Tetragonal Ti4W from first principles

Ti4W was derived from Ti4Mo (I4/m) by replacing Mo by W.

Structure relaxed by r2SCAN in our DFT code. Relaxed separately: the hybrid HSE06 (our DFT code), PBEsol (our DFT code) and the machine-learned potential SevenNet-l3i5.

Computing times, on virtual CPUs of a shared AMD EPYC server
Method | k-points | One run
r2SCAN (our DFT code) | 13×13×13 | 94 s on 1 CPU
r2SCAN (VASP) | 13×13×13 | not given
PBEsol (our DFT code) | 13×13×13 | 62 s on 1 CPU
TASK (VASP) | 13×13×13 | not given
r2SCAN+rVV10 (our DFT code) | 13×13×13 | 53 s on 1 CPU
HSE03 (our DFT code) | 11×11×11 | 38 s on 12 CPUs
HSE06 (our DFT code) | 11×11×11 | 41 s on 12 CPUs
SevenNet-l3i5 | n/a | under 1 s on 1 CPU
One run is the wall time to compute the 5-atom cell from scratch, at fixed geometry with those k-points, plus any analysis of its bands, orbitals and charges, which differs between methods.

HSE06 tends to make a metal's bands too wide and its moments too large, so a GGA is often nearer to measurement. The density of states is a broadened average over interpolated bands, and can be 20% or more from the value at the Fermi level itself.

data_Ti4W
_symmetry_space_group_name_H-M 'I4/m'
_symmetry_Int_Tables_number 87
_cell_length_a 7.234
_cell_length_b 7.234
_cell_length_c 3.233
_cell_angle_alpha 90
_cell_angle_beta 90
_cell_angle_gamma 90
loop_
_atom_site_label
_atom_site_fract_x
_atom_site_fract_y
_atom_site_fract_z
Ti1 0.2199 0.4075 0
W1 0 0 0

Property | Method and value
Formation energy (eV/atom) | r2SCAN gives 0.038, HSE06 gives 0.077, PBEsol gives 0.018, SevenNet-l3i5 gives −0.072
Volume per atom (Å³) | r2SCAN gives 16.92, HSE06 gives 17.01, PBEsol gives 16.34, SevenNet-l3i5 gives 16.58
Bulk modulus (GPa) | PBEsol gives 131, SevenNet-l3i5 gives 143
Density of states at E_F (states/eV per atom) | r2SCAN gives 1.52, HSE06 gives 1.12, PBEsol gives 1.59
Shear modulus (GPa) | PBEsol gives 48, SevenNet-l3i5 gives 24
Debye temperature from elasticity (K) | PBEsol gives 331, SevenNet-l3i5 gives 235
Highest phonon at Γ (cm⁻¹) | r2SCAN gives 266, HSE06 gives 286, PBEsol gives 261, SevenNet-l3i5 gives 192

It has no band gap in r2SCAN, and the states at the Fermi level are mainly Ti d. It has none in HSE03 or HSE06 either.

At 0 K, r2SCAN finds no imaginary vibration at the zone centre. In r2SCAN it is unstable against its elements.